Relaxed structures: CuSbS2

In CuSbS2, one Sb atom in 8 was replaced by Ga, Ag or Au. All runs used one cell of 32 atoms, in which the atoms and the lattice relaxed.

Ga substituting for Sb in CuSbS2 (Pnma), 1 in 8, relaxed in r2SCAN:
32
Lattice="-6.1071 3.7876 -0.0074 6.1071 3.7876 0.0074 -0.0174 3.7876 -14.4806" pbc="T T T"
Sb 1.651 4.734 -13.479
Sb 1.647 8.522 -13.511
S -0.736 4.734 -12.992
S -0.747 8.522 -13.006
S -3.785 6.612 -11.872
Cu -1.493 6.622 -11.91
S 2.322 6.644 -11.864
Cu 4.614 6.634 -11.903
Cu -4.594 6.586 -9.748
S -0.759 6.624 -9.717
S 5.348 6.632 -9.71
Cu 1.513 6.67 -9.74
Ga -1.784 8.522 -9.184
S 2.199 4.734 -8.691
S -3.861 4.734 -8.6
Sb -1.515 4.734 -7.929
Sb 1.41 2.838 -6.272
Sb 1.41 6.631 -6.272
S -2.288 6.615 -5.826
S 3.819 6.641 -5.819
Cu 4.599 4.734 -4.798
S -5.343 4.734 -4.655
Cu -1.522 4.734 -4.699
S 0.769 4.734 -4.623
S -2.287 4.734 -2.552
S 3.834 4.734 -2.603
Cu -4.569 4.734 -2.502
Cu 1.554 4.734 -2.482
S 0.776 2.839 -1.417
S 0.776 6.63 -1.417
Sb -1.619 2.827 -0.948
Sb -1.619 6.642 -0.948

Ga substituting for Sb in CuSbS2 (Pnma), 1 in 8, relaxed in PBEsol:
32
Lattice="-6.0414 3.7666 -0.0054 6.0414 3.7666 0.0054 -0.013 3.7666 -14.0854" pbc="T T T"
Sb 1.686 4.708 -13.212
Sb 1.685 8.475 -13.242
S -0.729 4.708 -12.683
S -0.74 8.475 -12.707
S -3.73 6.578 -11.562
Cu -1.467 6.589 -11.622
S 2.312 6.605 -11.556
Cu 4.575 6.594 -11.617
Cu -4.535 6.542 -9.465
S -0.737 6.58 -9.46
Cu 1.506 6.641 -9.46
S 5.304 6.603 -9.454
Ga -1.735 8.475 -8.867
S 2.157 4.708 -8.42
S -3.82 4.708 -8.334
Sb -1.446 4.708 -7.617
Sb 1.349 2.822 -6.171
Sb 1.349 6.595 -6.171
S -2.262 6.591 -5.693
S 3.78 6.592 -5.688
Cu 4.55 4.708 -4.688
Cu -1.523 4.708 -4.597
S -5.293 4.708 -4.521
S 0.744 4.708 -4.489
S -2.263 4.708 -2.464
S 3.79 4.708 -2.525
Cu -4.517 4.708 -2.4
Cu 1.537 4.708 -2.379
S 0.779 2.821 -1.329
S 0.779 6.596 -1.329
Sb -1.646 2.809 -0.822
Sb -1.646 6.607 -0.822

Ag substituting for Sb in CuSbS2 (Pnma), 1 in 8, relaxed in r2SCAN:
32
Lattice="-6.1157 3.7681 0.0074 6.1157 3.7681 -0.0074 0.0172 3.7681 -14.5463" pbc="T T T"
Sb 1.69 4.71 -13.556
Sb 1.664 8.478 -13.538
S -0.716 4.71 -13.115
S -0.724 8.478 -13.049
Cu -1.451 6.566 -11.961
Cu 4.665 6.622 -11.969
S -3.748 6.605 -11.907
S 2.367 6.583 -11.915
S 5.432 6.612 -9.855
Cu 1.568 6.537 -9.751
S -0.684 6.576 -9.848
Cu -4.548 6.652 -9.743
S -3.742 4.71 -8.795
S 2.136 4.71 -8.529
Ag -1.543 8.478 -8.471
Sb -1.308 4.71 -8.338
Sb 1.423 2.833 -6.341
Sb 1.423 6.588 -6.341
S -2.316 6.611 -5.807
S 3.8 6.578 -5.814
Cu -1.601 4.71 -4.776
Cu 4.581 4.71 -4.797
S 0.702 4.71 -4.715
S -5.376 4.71 -4.646
S -2.326 4.71 -2.596
Cu 1.508 4.71 -2.575
S 3.795 4.71 -2.615
Cu -4.613 4.71 -2.51
S 0.748 2.841 -1.462
S 0.748 6.579 -1.462
Sb -1.641 2.823 -0.972
Sb -1.641 6.597 -0.972

Ag substituting for Sb in CuSbS2 (Pnma), 1 in 8, relaxed in PBEsol:
32
Lattice="-6.0492 3.7344 -0.0079 6.0492 3.7344 0.0079 -0.0187 3.7344 -14.0284" pbc="T T T"
Sb 1.676 4.668 -13.167
Sb 1.672 8.402 -13.193
S -0.751 8.402 -12.656
S -0.742 4.668 -12.627
S -3.726 6.532 -11.515
Cu -1.461 6.538 -11.532
S 2.324 6.539 -11.507
Cu 4.588 6.532 -11.524
Cu 1.487 6.518 -9.418
S 5.312 6.459 -9.413
Cu -4.563 6.552 -9.426
S -0.737 6.611 -9.421
S -3.736 4.668 -8.429
S 2.106 4.668 -8.297
Sb -1.28 4.668 -7.931
Ag -1.536 8.402 -7.808
Sb 1.334 2.806 -6.235
Sb 1.334 6.53 -6.235
S -2.297 6.549 -5.701
S 3.752 6.521 -5.693
Cu 4.551 4.668 -4.707
Cu -1.576 4.668 -4.648
S -5.309 4.668 -4.517
S 0.681 4.668 -4.549
S -2.304 4.668 -2.506
Cu 1.516 4.668 -2.457
S 3.771 4.668 -2.535
Cu -4.554 4.668 -2.406
S 0.754 2.813 -1.357
S 0.754 6.523 -1.357
Sb -1.669 2.793 -0.842
Sb -1.669 6.543 -0.842

Au substituting for Sb in CuSbS2 (Pnma), 1 in 8, relaxed in r2SCAN:
32
Lattice="-6.1072 3.7672 0.0138 6.1072 3.7672 -0.0138 0.0326 3.7672 -14.708" pbc="T T T"
Sb 1.731 4.709 -13.71
Sb 1.679 8.476 -13.683
S -0.679 4.709 -13.304
S -0.706 8.476 -13.186
Cu -1.417 6.54 -12.124
S 2.384 6.589 -12.059
Cu 4.69 6.645 -12.137
S -3.724 6.597 -12.045
S -0.647 6.538 -10.002
S 5.46 6.648 -10.016
Cu -4.495 6.632 -9.861
Cu 1.612 6.553 -9.875
Au -1.84 8.476 -9.263
S -3.73 4.709 -8.872
S 2.06 4.709 -8.591
Sb -1.324 4.709 -8.402
Sb 1.449 2.815 -6.315
Sb 1.449 6.603 -6.315
S -2.294 6.591 -5.792
S 3.813 6.595 -5.806
Cu 4.564 4.709 -4.8
Cu -1.578 4.709 -4.747
S 0.72 4.709 -4.714
S -5.373 4.709 -4.63
S -2.301 4.709 -2.576
Cu 1.518 4.709 -2.57
S 3.806 4.709 -2.615
Cu -4.588 4.709 -2.497
S 0.766 2.841 -1.451
S 0.766 6.577 -1.451
Sb -1.625 2.818 -0.959
Sb -1.625 6.6 -0.959

Au substituting for Sb in CuSbS2 (Pnma), 1 in 8, relaxed in PBEsol:
32
Lattice="-6.0359 3.7399 0.0104 6.0359 3.7399 -0.0104 0.0251 3.7399 -14.2602" pbc="T T T"
Sb 1.75 4.675 -13.39
Sb 1.697 8.415 -13.381
S -0.685 4.675 -12.929
S -0.72 8.415 -12.832
Cu -1.412 6.498 -11.778
Cu 4.624 6.591 -11.788
S -3.682 6.542 -11.691
S 2.354 6.548 -11.702
S -0.639 6.472 -9.676
S 5.397 6.618 -9.687
Cu 1.592 6.526 -9.566
Cu -4.444 6.563 -9.556
Au -1.761 8.415 -8.958
S -3.714 4.675 -8.53
S 2.059 4.675 -8.329
Sb -1.29 4.675 -7.985
Sb 1.383 2.792 -6.2
Sb 1.383 6.558 -6.2
S -2.257 6.536 -5.69
S 3.779 6.554 -5.7
Cu 4.504 4.675 -4.704
Cu -1.565 4.675 -4.621
S 0.7 4.675 -4.559
S -5.323 4.675 -4.492
S -2.279 4.675 -2.485
Cu 1.508 4.675 -2.452
S 3.764 4.675 -2.542
Cu -4.534 4.675 -2.385
S 0.766 2.821 -1.345
S 0.766 6.529 -1.345
Sb -1.659 2.792 -0.832
Sb -1.659 6.557 -0.832
